Relaxed structures: MgSe

The amount of Cr in MgSe was varied, by putting it in place of one Mg atom in cells of 54, 32 and 16 atoms. In each cell the atoms and the lattice relaxed.

MgSe (F-43m), relaxed in SCAN+rVV10 (VASP):
{"group": "F-43m", "cell": {"a": 5.916}, "sites": [["Mg", "4a", 0, 0, 0], ["Se", "4c", 0.25, 0.25, 0.25]]}

Cr substituting for Mg in MgSe (F-43m), 3.7% Cr, spin-polarized, relaxed in r2SCAN (our DFT code):
{"group": "F-43m", "cell": {"a": 17.832}, "sites": [["Cr", "4a", 0, 0, 0], ["Mg", "16e", "1/6", "1/6", "2/3"], ["Mg", "16e", 0.1667, 0.1667, 0.3333], ["Mg", "24f", 0, 0, 0.3334], ["Mg", "48h", 0.0002, 0.1665, 0.8335], ["Se", "4d", 0.25, 0.25, 0.75], ["Se", "16e", 0.0825, 0.0825, 0.0825], ["Se", "16e", 0.0833, 0.0833, 0.4167], ["Se", "24g", 0.0832, 0.25, 0.25], ["Se", "48h", 0.0833, 0.0833, 0.7499]]}

Cr substituting for Mg in MgSe (F-43m), 3.7% Cr, spin-polarized, relaxed in PBEsol (VASP):
{"group": "F-43m", "cell": {"a": 17.79}, "sites": [["Cr", "4a", 0, 0, 0], ["Mg", "16e", 0.1667, 0.1667, 0.6667], ["Mg", "16e", 0.1667, 0.1667, 0.3333], ["Mg", "24f", 0, 0, 0.3334], ["Mg", "48h", 0.0001, 0.1662, 0.8338], ["Se", "4d", 0.25, 0.25, 0.75], ["Se", "16e", 0.0814, 0.0814, 0.0814], ["Se", "16e", 0.0834, 0.0834, 0.4166], ["Se", "24g", 0.0831, 0.25, 0.25], ["Se", "48h", 0.0833, 0.0833, 0.75]]}

Cr substituting for Mg in MgSe (F-43m), 3.7% Cr, spin-polarized, relaxed in SCAN+rVV10 (VASP):
{"group": "F-43m", "cell": {"a": 17.738}, "sites": [["Cr", "4a", 0, 0, 0], ["Mg", "16e", 0.1666, 0.1666, 0.3334], ["Mg", "16e", 0.1668, 0.1668, 0.6668], ["Mg", "24f", 0, 0, 0.3333], ["Mg", "48h", 0.0004, 0.1664, 0.8336], ["Se", "4d", 0.25, 0.25, 0.75], ["Se", "16e", 0.0825, 0.0825, 0.0825], ["Se", "16e", 0.0832, 0.0832, 0.4168], ["Se", "24g", 0.083, 0.25, 0.25], ["Se", "48h", 0.0834, 0.0834, 0.7499]]}

Cr substituting for Mg in MgSe (F-43m), 6.25% Cr, spin-polarized, relaxed in r2SCAN (our DFT code):
{"group": "I-43m", "cell": {"a": 11.884}, "sites": [["Cr", "2a", 0, 0, 0], ["Mg", "6b", 0, 0, 0.5], ["Mg", "24g", 0.0005, 0.2496, 0.2496], ["Se", "8c", 0.1237, 0.1237, 0.8763], ["Se", "24g", 0.1247, 0.3747, 0.6253]]}

Cr substituting for Mg in MgSe (F-43m), 6.25% Cr, spin-polarized, relaxed in PBEsol (VASP):
{"group": "I-43m", "cell": {"a": 11.851}, "sites": [["Cr", "2a", 0, 0, 0], ["Mg", "6b", 0, 0, 0.5], ["Mg", "24g", 0.0005, 0.2491, 0.2491], ["Se", "8c", 0.1219, 0.1219, 0.8781], ["Se", "24g", 0.1246, 0.3745, 0.6255]]}

Cr substituting for Mg in MgSe (F-43m), 6.25% Cr, spin-polarized, relaxed in SCAN+rVV10 (VASP):
{"group": "I-43m", "cell": {"a": 11.823}, "sites": [["Cr", "2a", 0, 0, 0], ["Mg", "6b", 0, 0, 0.5], ["Mg", "24g", 0.0005, 0.2496, 0.2496], ["Se", "8c", 0.1236, 0.1236, 0.8763], ["Se", "24g", 0.1247, 0.3747, 0.6253]]}

Cr substituting for Mg in MgSe (F-43m), 12.5% Cr, spin-polarized, relaxed in r2SCAN (our DFT code):
{"group": "F-43m", "cell": {"a": 11.868}, "sites": [["Cr", "4a", 0, 0, 0], ["Mg", "4b", 0, 0, 0.5], ["Mg", "24g", 0.0004, 0.25, 0.75], ["Se", "16e", 0.1239, 0.1239, 0.1239], ["Se", "16e", 0.1249, 0.1249, 0.6249]]}

Cr substituting for Mg in MgSe (F-43m), 12.5% Cr, spin-polarized, relaxed in PBEsol (VASP):
{"group": "F-43m", "cell": {"a": 11.825}, "sites": [["Cr", "4a", 0, 0, 0], ["Mg", "4b", 0, 0, 0.5], ["Mg", "24g", 0.0002, 0.25, 0.75], ["Se", "16e", 0.1223, 0.1223, 0.1223], ["Se", "16e", 0.1249, 0.1249, 0.6249]]}

Cr substituting for Mg in MgSe (F-43m), 12.5% Cr, spin-polarized, relaxed in LDA (GPAW):
{"group": "F-43m", "cell": {"a": 11.686}, "sites": [["Cr", "4a", 0, 0, 0], ["Mg", "4b", 0, 0, 0.5], ["Mg", "24g", 0.0001, 0.25, 0.75], ["Se", "16e", 0.1219, 0.1219, 0.1219], ["Se", "16e", 0.1249, 0.1249, 0.6249]]}

Cr substituting for Mg in MgSe (F-43m), 12.5% Cr, spin-polarized, relaxed in SCAN+rVV10 (VASP):
{"group": "F-43m", "cell": {"a": 11.807}, "sites": [["Cr", "4a", 0, 0, 0], ["Mg", "4b", 0, 0, 0.5], ["Mg", "24g", 0.0004, 0.25, 0.75], ["Se", "16e", 0.1238, 0.1238, 0.1238], ["Se", "16e", 0.1249, 0.1249, 0.6249]]}
